Monoclinic SbOCl2Br from first principles

This crystal was built from TaOCl2Br (C2/m) by replacing Ta by Sb.

We optimised the atoms and lattice with plane-wave r2SCAN+D3(BJ) in our DFT code, keeping the symmetry. We then ran G0W0@r2SCAN (VASP) on the result. For comparison we relaxed it with rVV10 (our DFT code).

Computing times, on virtual CPUs of a shared AMD EPYC server
Method | k-points | One run
r2SCAN+D3(BJ) (our DFT code) | 7×7×7 | 3.1 min on 1 CPU
r2SCAN+D3(BJ) (VASP) | 7×7×7 | not given
rVV10 (our DFT code) | 7×7×7 | 1.8 min on 1 CPU
r2SCAN (our DFT code) | 7×7×7 | 96 s on 1 CPU
r2SCAN-L (VASP) | 7×7×7 | not given
DD-RSH-CAM (our DFT code) | 4×4×4 | 2.5 min on 2 CPUs
HSE06+D3(BJ) (our DFT code) | 4×4×4 | 49 s on 2 CPUs
G0W0@r2SCAN (VASP) | 3×3×3 | not given
One run is the wall time to compute the 10-atom cell from scratch, at fixed geometry with those k-points, plus any analysis of its bands, orbitals and charges, which differs between methods. One run of DD-RSH-CAM (our DFT code) leaves out the run for its permittivity. Semilocal runs correct the energies, forces and stresses of HSE06+D3(BJ) (our DFT code) for a coarse k-mesh, and a single run's time leaves them out.

A machine-learned potential finds that this structure, once disturbed, distorts and gains at least 9 meV per atom. The G0W0@r2SCAN gap is rough, as its basis and k-mesh aren't fully converged. Spin-orbit coupling is left out of the properties listed below, though the crystal holds Sb. The formation energy's elemental references include the Br2 molecule.

Property | Method and value
Band gap (eV) | r2SCAN+D3(BJ) gives 1.32, G0W0@r2SCAN gives 3.11, rVV10 gives 0.62
Formation energy (eV/atom) | r2SCAN+D3(BJ) gives −0.933, rVV10 gives −0.863
Volume per atom (Å³) | r2SCAN+D3(BJ) gives 24.10, rVV10 gives 24.07
Bulk modulus (GPa) | rVV10 gives 23

In r2SCAN+D3(BJ) the gap is direct; the valence edge is mainly Br p; the conduction edge is mainly Cl p and Sb s.

At 0 K, r2SCAN+D3(BJ) finds no imaginary vibration at the zone centre, though the machine-learned potential PET-OMAD-S+D3(BJ) finds it unstable, with imaginary vibration in a supercell of 80 atoms (down to 47i cm⁻¹).

data_SbOCl2Br
_symmetry_space_group_name_H-M 'C2/m'
_symmetry_Int_Tables_number 12
_cell_length_a 13.082
_cell_length_b 3.788
_cell_length_c 11.338
_cell_angle_alpha 90
_cell_angle_beta 120.95
_cell_angle_gamma 90
loop_
_atom_site_label
_atom_site_fract_x
_atom_site_fract_y
_atom_site_fract_z
O1 0.5985 0 0.16
Cl1 0.8945 0 0.0423
Cl2 0.108 0 0.3877
Br1 0.3436 0 0.3026
Sb1 0.1245 0 0.1934